Relaxed structures: MnAl

In MnAl, one Mn atom in 16 was replaced by Er or Lu. All runs used one cell of 32 atoms, in which the atoms and the lattice relaxed.

Lu substituting for Mn in MnAl (P4/mmm), 1 in 16, spin-polarized, relaxed in r2SCAN:
{"group": "I4/mmm", "cell": {"a": 7.774, "c": 14.884}, "sites": [["Al", "16n", 0, 0.247, 0.3723], ["Al", "16n", 0, 0.262, 0.131], ["Lu", "2a", 0, 0, 0], ["Mn", "2b", 0, 0, 0.5], ["Mn", "4c", 0, 0.5, 0], ["Mn", "4d", 0, 0.5, 0.25], ["Mn", "4e", 0, 0, 0.2442], ["Mn", "8f", 0.25, 0.25, 0.25], ["Mn", "8h", 0.2426, 0.2426, 0.5]]}

Lu substituting for Mn in MnAl (P4/mmm), 1 in 16, spin-polarized, relaxed in PBEsol:
{"group": "I4/mmm", "cell": {"a": 7.776, "c": 13.985}, "sites": [["Al", "16n", 0, 0.2473, 0.3731], ["Al", "16n", 0, 0.2641, 0.1311], ["Lu", "2a", 0, 0, 0], ["Mn", "2b", 0, 0, 0.5], ["Mn", "4c", 0, 0.5, 0], ["Mn", "4d", 0, 0.5, 0.25], ["Mn", "4e", 0, 0, 0.2451], ["Mn", "8f", 0.25, 0.25, 0.25], ["Mn", "8h", 0.2445, 0.2445, 0.5]]}
